Crystal record: Ca4Pt3 (R-3m)

The starting structure is a calculated one from the Alexandria database (agm005533987).

We optimised the atoms and lattice with plane-wave r2SCAN in our DFT code, keeping the symmetry. For comparison we relaxed it with PBEsol (our DFT code) and the machine-learned potential MACE-MPA-0.

Computing times, on virtual CPUs of a shared AMD EPYC server
Method | k-points | One run
r2SCAN (our DFT code) | 10×10×10 | 2.2 min on 1 CPU
r2SCAN (VASP) | 10×10×10 | not given
PBEsol (our DFT code) | 10×10×10 | 82 s on 1 CPU
OFR2 (VASP) | 10×10×10 | not given
r2SCAN+SOC (our DFT code) | 10×10×10 | 2.5 min on 6 CPUs
HSE06 (our DFT code) | 10×10×10 | 93 s on 16 CPUs
MACE-MPA-0 | n/a | under 1 s on 1 CPU
One run is the wall time to compute the 7-atom cell from scratch, at fixed geometry with those k-points, plus any analysis of its bands, orbitals and charges, which differs between methods.

The density of states is a broadened average over interpolated bands, and can be 20% or more from the value at the Fermi level itself.

Formation energy (eV/atom): r2SCAN gives −0.902, PBEsol gives −0.776, MACE-MPA-0 gives −0.849
Volume per atom (Å³): r2SCAN gives 23.77, PBEsol gives 23.08, MACE-MPA-0 gives 24.21
Bulk modulus (GPa): PBEsol gives 61, MACE-MPA-0 gives 57
Density of states at E_F (states/eV per atom): r2SCAN gives 0.34, PBEsol gives 0.34
Shear modulus (GPa): PBEsol gives 27, MACE-MPA-0 gives 27
Debye temperature from elasticity (K): PBEsol gives 220, MACE-MPA-0 gives 220
Highest phonon at Γ (cm⁻¹): PBEsol gives 228, MACE-MPA-0 gives 216

It has no band gap in r2SCAN. It has none in HSE06 either.

At 0 K, PBEsol finds no imaginary vibration at the zone centre.

{"space_group": "R-3m (No. 166, hexagonal axes)", "abc_angstrom": [4.9, 4.9, 24.006], "angles": [90, 90, 120], "sites": [["Ca", "6c", 0, 0, 0.1247], ["Ca", "6c", 0, 0, 0.3748], ["Pt", "3a", 0, 0, 0], ["Pt", "6c", 0, 0, 0.2501]]}